Mg4ZrHfO8 (C2/m)

Mg4ZrHfO8 was derived from Mg4ZrTiO8 (C2/m; itself made from Mg2TiO4 by substitution) by replacing Ti by Hf.

We optimised the atoms and lattice with plane-wave PBEsol in VASP, keeping the symmetry. We then ran LAK (VASP) on the result. For comparison we relaxed it with the machine-learned potential SevenNet-l3i5.

Computing times, on virtual CPUs of a shared server
Method | k-points | One run
PBEsol (VASP) | 5×5×5 | 2.7 min on 2 CPUs
LAK (VASP) | 5×5×5 | 7.8 min on 2 CPUs
SevenNet-l3i5 | n/a | 1.7 s on 1 CPU
One run is the wall time to compute the 14-atom cell from scratch, at fixed geometry with those k-points, plus any analysis of its bands, orbitals and charges, which differs between methods.

Property | Method and value
Band gap (eV) | PBEsol gives 4.04, LAK gives 4.76
Formation energy (eV/atom) | PBEsol gives −3.094, SevenNet-l3i5 gives −2.968
Volume per atom (Å³) | PBEsol gives 11.70, SevenNet-l3i5 gives 12.14
Bulk modulus (GPa) | SevenNet-l3i5 gives 127
Harmonic-mean electron mass (m_e) | PBEsol gives 1.148

In PBEsol the gap is nearly direct; the valence edge is mainly O p; the conduction edge is mainly Zr d and Hf d.

At 0 K, SevenNet-l3i5 finds no imaginary vibration at the zone centre.

The crystal is monoclinic (C2/m). Its primitive cell in extended XYZ format, in Å:
14
Lattice="3.1209 -3.0184 4.3343 3.1209 3.0184 4.3343 -6.276 0 -0.0202" pbc="T T T"
O 1.536 -1.394 4.358
O 1.536 1.394 4.358
O 0.083 0 6.376
O 2.997 0 6.395
O -3.031 0 2.254
O -1.57 -1.394 4.291
O -0.117 0 2.272
O -1.57 1.394 4.291
Mg 4.674 0 7.496
Mg -1.578 -1.509 2.157
Mg -1.578 1.509 2.157
Mg -4.708 0 1.153
Hf -0.017 0 4.324
Zr 3.121 0 4.334

Hf has 6 O at 2.05 to 2.09 Å; Zr has 6 O at 2.06 to 2.11 Å.